Relaxed structures: CaZn2P2

One point defect at a time was put into CaZn2P2: Zn vacancy; Ca-on-Zn antisite. The perfect cell has 30 atoms. Its lattice was held, and the atoms relaxed.

A neutral Zn vacancy in CaZn2P2 (P-3m1), 30-atom cell, relaxed in r2SCAN (VASP):
{"group": "P31m", "cell": {"a": 6.95, "c": 13.636}, "sites": [["Ca", "3c", 0, 0.6666, 0.9973], ["Ca", "3c", 0, 0.6727, 0.5054], ["P", "1a", 0, 0, 0.3678], ["P", "1a", 0, 0, 0.8718], ["P", "2b", "1/3", "2/3", 0.3698], ["P", "2b", "1/3", "2/3", 0.8657], ["P", "3c", 0, 0.3339, 0.133], ["P", "3c", 0, 0.3365, 0.6334], ["Zn", "1a", 0, 0, 0.1834], ["Zn", "2b", "1/3", "2/3", 0.1849], ["Zn", "2b", "1/3", "2/3", 0.6813], ["Zn", "3c", 0, 0.3195, 0.8094], ["Zn", "3c", 0, 0.3343, 0.3183]]}

A neutral Ca-on-Zn antisite in CaZn2P2 (P-3m1), 30-atom cell, relaxed in r2SCAN (VASP):
{"group": "P31m", "cell": {"a": 6.95, "c": 13.636}, "sites": [["Ca", "1a", 0, 0, 0.6856], ["Ca", "3c", 0, 0.6649, 0.0026], ["Ca", "3c", 0, 0.6678, 0.4955], ["P", "1a", 0, 0, 0.367], ["P", "1a", 0, 0, 0.8786], ["P", "2b", "1/3", "2/3", 0.3667], ["P", "2b", "1/3", "2/3", 0.8709], ["P", "3c", 0, 0.3333, 0.1325], ["P", "3c", 0, 0.3601, 0.628], ["Zn", "1a", 0, 0, 0.182], ["Zn", "2b", "1/3", "2/3", 0.1838], ["Zn", "2b", "1/3", "2/3", 0.6828], ["Zn", "3c", 0, 0.3334, 0.3154], ["Zn", "3c", 0, 0.3419, 0.8188]]}
